Crystal record: AuCuSb2 (Amm2)

The starting structure is a calculated one from the Alexandria database (agm003170556).

Our DFT code relaxed the cell in r2SCAN, with our DFT code's soft PAW datasets, plane waves to 500 eV, Gaussian smearing of 0.1 eV. A copy was also relaxed with PBEsol (our DFT code).

Computing times, on virtual CPUs of a shared AMD EPYC server
Method | k-points | One run
r2SCAN (our DFT code) | 8×9×9 | 1.7 min on 1 CPU
PBEsol (our DFT code) | 8×9×9 | 63 s on 1 CPU
MS-PBEl (VASP) | 8×9×9 | not given
r2SCAN+SOC (our DFT code) | 8×9×9 | 3.4 min on 4 CPUs
HSE06 (our DFT code) | 7×7×7 | 79 s on 4 CPUs
HISS+SOC (our DFT code) | 7×7×7 | 3.3 min on 12 CPUs
One run is the wall time to compute the 4-atom cell from scratch, at fixed geometry with those k-points, plus any analysis of its bands, orbitals and charges, which differs between methods.

The plasma energy is the unscreened one, from the bands' slopes on the Fermi surface, which was sampled on a fine grid of its own, and not on the k-mesh. It is not the plasmon's energy, which is shifted by transitions between bands. Among metals that have been measured, Drude fits to optical data mostly come within 10% of such values for simple and noble metals. They are up to about 40% lower for transition metals and their compounds, and lower still for strongly correlated ones. The mean over directions is a root mean square. Spin-orbit coupling can matter with Au: in tests on metals with 5d elements, it lowered the plasma energy by 5% typically and 17% at most. The resistivity is only the part that phonons cause in a perfect, ordered crystal, by the Boltzmann equation with harmonic phonons and no thermal expansion. In tests, half of 74 compounds measured 1.1 to 2 times r2SCAN's value, or 1.2 to 2.1 times PBEsol's, in part from their defects. A quarter measured more, carbides often several times as much, and a few about a third less than was computed. Spin-orbit coupling is left out, and can matter with Au: in tests with Ta, W, Re, Ir and Pt, leaving it out put the resistivity 4 to 36% low. The mean over directions is the inverse of the mean conductivity, and is near a polycrystal's value.

The crystal is orthorhombic (Amm2). Its primitive cell in POSCAR format:
AuCuSb2
1.0
4.6175 0 0
0 2.4819 4.0502
0 -2.4819 4.0502
Cu Sb Au
1 2 1
Direct
0 0.0023 0.0023
0 0.6473 0.6473
0.5 0.1764 0.1764
0.5 0.8374 0.8374

At 0 K, r2SCAN finds no imaginary vibration in a supercell of 108 atoms. In r2SCAN it is unstable against its elements.

Formation energy (eV/atom): r2SCAN gives 0.045, PBEsol gives 0.027
Volume per atom (Å³): r2SCAN gives 23.21, PBEsol gives 22.60
Resistivity from phonons at 300 K (mean over directions), in μΩ cm: r2SCAN gives 14.4, PBEsol gives 12.9
Drude plasma energy (mean over directions), in eV: r2SCAN gives 5.67, PBEsol gives 5.56

It has no band gap in r2SCAN. It has none in HSE06 or HISS+SOC either. Local-orbital LDA in the program SIESTA has no result, as it relaxes the parent to another structure.